Relaxed structures: Mn3FeSi4

A uniaxial stress strained Mn3FeSi4 along [0001]. Positive strain is tensile. Indices refer to the conventional cell of the ordered crystal (R3). On the cubic axes of the simpler crystal in which Mn and Fe aren't told apart, [0001] is of the type <111>. The atoms and the rest of the lattice relaxed, so that the only stress is the imposed one.

Mn3FeSi4 (R3), spin-polarized, relaxed in PBE (VASP):
{"group": "R3", "cell": {"a": 6.37, "c": 7.766}, "sites": [["Fe", "3a", 0, 0, 0.3629], ["Mn", "9b", 0.0921, 0.6819, 0.5458], ["Si", "3a", 0, 0, 0.6541], ["Si", "9b", 0.0415, 0.2721, 0.1153]]}

Mn3FeSi4 (R3), -1% uniaxial strain along [0001], spin-polarized, relaxed in PBE (VASP):
{"group": "R3", "cell": {"a": 6.385, "c": 7.689}, "sites": [["Fe", "3a", 0, 0, 0.3621], ["Mn", "9b", 0.0918, 0.6821, 0.5456], ["Si", "3a", 0, 0, 0.6542], ["Si", "9b", 0.0414, 0.2726, 0.1156]]}

Mn3FeSi4 (R3), +1% uniaxial strain along [0001], spin-polarized, relaxed in PBE (VASP):
{"group": "R3", "cell": {"a": 6.355, "c": 7.844}, "sites": [["Fe", "3a", 0, 0, 0.6365], ["Mn", "9b", 0.0151, 0.759, 0.1208], ["Si", "3a", 0, 0, 0.346], ["Si", "9b", 0.1033, 0.395, 0.5517]]}

Mn3FeSi4 (R3), +2% uniaxial strain along [0001], spin-polarized, relaxed in PBE (VASP):
{"group": "R3", "cell": {"a": 6.342, "c": 7.922}, "sites": [["Fe", "3a", 0, 0, 0.6358], ["Mn", "9b", 0.015, 0.7593, 0.1206], ["Si", "3a", 0, 0, 0.3461], ["Si", "9b", 0.1038, 0.3953, 0.5521]]}

Mn3FeSi4 (R3), +2% uniaxial strain along [0001], other dimensions held, spin-polarized, relaxed in PBE (VASP):
{"group": "R3", "cell": {"a": 6.37, "c": 7.922}, "sites": [["Fe", "3a", 0, 0, 0.6356], ["Mn", "9b", 0.0146, 0.7589, 0.1208], ["Si", "3a", 0, 0, 0.3459], ["Si", "9b", 0.1036, 0.3951, 0.552]]}
